PtPd4Bi (C2/m)

The starting structure is a calculated one from the Alexandria database (agm005751495).

The geometry is from r2SCAN (our DFT code, 500 eV cutoff) under symmetry constraints. Single-point runs followed with the hybrid HSE06 (our DFT code). Values from PBEsol (our DFT code) and the machine-learned potential PET-MAD-S 1.6 follow a separate relaxation.

Computing times, on virtual CPUs of a shared AMD EPYC server
Method | k-points | One run
r2SCAN (our DFT code) | 9×9×8 | 2 min on 1 CPU
r2SCAN (VASP) | 9×9×8 | not given
PBEsol (our DFT code) | 9×9×8 | 63 s on 1 CPU
MS0 (VASP) | 9×9×8 | not given
r2SCAN+SOC (our DFT code) | 9×9×8 | 83 s on 4 CPUs
HSE06 (our DFT code) | 9×9×8 | 59 s on 8 CPUs
PET-MAD-S 1.6 | n/a | under 1 s on 1 CPU
One run is the wall time to compute the 6-atom cell from scratch, at fixed geometry with those k-points, plus any analysis of its bands, orbitals and charges, which differs between methods.

HSE06 tends to make a metal's bands too wide and its moments too large, so a GGA is often nearer to measurement. The density of states is a broadened average over interpolated bands, and can be 20% or more from the value at the Fermi level itself.

data_PtPd4Bi
_symmetry_space_group_name_H-M 'C2/m'
_symmetry_Int_Tables_number 12
_cell_length_a 4.944
_cell_length_b 8.585
_cell_length_c 4.903
_cell_angle_alpha 90
_cell_angle_beta 108.52
_cell_angle_gamma 90
loop_
_atom_site_label
_atom_site_fract_x
_atom_site_fract_y
_atom_site_fract_z
Pd1 0 0.3289 0
Pd2 0 0.1647 0.5
Pt1 0 0 0
Bi1 0 0.5 0.5

Property | Method and value
Formation energy (eV/atom) | r2SCAN gives −0.171, PBEsol gives −0.170, PET-MAD-S 1.6 gives −0.179
Volume per atom (Å³) | r2SCAN gives 16.45, PBEsol gives 16.07, PET-MAD-S 1.6 gives 16.53
Bulk modulus (GPa) | PBEsol gives 180, PET-MAD-S 1.6 gives 150
Density of states at E_F (states/eV per atom) | r2SCAN gives 0.58, HSE06 gives 0.38, PBEsol gives 0.66
Shear modulus (GPa) | PBEsol gives 40, PET-MAD-S 1.6 gives 31
Debye temperature from elasticity (K) | PBEsol gives 223, PET-MAD-S 1.6 gives 199
Highest phonon at Γ (cm⁻¹) | PBEsol gives 192, PET-MAD-S 1.6 gives 175

It has no band gap in r2SCAN, and the states at the Fermi level are mainly Pd d and Pt d. It has none in HSE06 either.

At 0 K, PBEsol finds no imaginary vibration at the zone centre.